Crystal record: Sc3Al2InN6 (P1)

This crystal was built from Sc5InN6 (C2/m; itself made from ScN by substitution) by replacing 40% of the Sc by Al in an ordered pattern, then rearranging the Sc and In atoms into a pattern of space group P1.

Method
The geometry is from r2SCAN (VASP, 520 eV cutoff). Single-point runs followed with the hybrid PBE0 (VASP).

Computing times, on virtual CPUs of a shared Intel Xeon server
Method | k-points | One run
r2SCAN (VASP) | 4×4×3 | 3.9 min on 6 CPUs
LAK (VASP) | 4×4×3 | 8.2 min on 4 CPUs
PBE0 (VASP) | 2×2×2 | 5.3 min on 12 CPUs
One run is the wall time to compute the 24-atom cell from scratch, at fixed geometry with those k-points, plus any analysis of its bands, orbitals and charges, which differs between methods.

Properties
Band gap (eV): r2SCAN gives 1.86, PBE0 gives 3.35
Formation energy (eV/atom): r2SCAN gives −1.469
Volume per atom (Å³): r2SCAN gives 10.72
Harmonic-mean electron mass (m_e): r2SCAN gives 0.532

In r2SCAN the gap is indirect; the valence edge is mainly N p; the conduction edge is mainly Sc d.

Stability
At 0 K, the machine-learned potential PET-OMAD-S finds no imaginary vibration in a supercell of 48 atoms. In r2SCAN another ordering, of space group P-1, lies 3 meV/atom lower.

Structure
The crystal is triclinic (P1). Its primitive cell in fractional coordinates:
a, b, c = 5.377, 6.916, 7.634 Å; α, β, γ = 69.76°, 88.92°, 75.64°
N 0.1576 0.4861 0.6725
N 0.6505 0.9955 0.1592
N 0.774 0.2674 0.7431
N 0.2742 0.7622 0.2381
N 0.8242 0.5047 0.3167
N 0.3176 0.0111 0.8232
N 0.9062 0.7328 0.9205
N 0.3982 0.2495 0.4122
N 0.5198 0.5093 0.9921
N 0.0247 0.0172 0.4916
N 0.0831 0.2524 0.0773
N 0.5602 0.7672 0.5604
Sc 0.0061 0.9952 0
Sc 0.5085 0.5011 0.4981
Sc 0.1724 0.4967 0.1679
Sc 0.4244 0.247 0.9153
Sc 0.7555 0.2446 0.2528
Sc 0.2572 0.7495 0.7463
Al 0.5974 0.7338 0.0906
Al 0.098 0.2397 0.5943
Al 0.8563 0.4782 0.8534
Al 0.3405 0.9961 0.3315
In 0.6707 0.998 0.6667
In 0.9231 0.7454 0.4162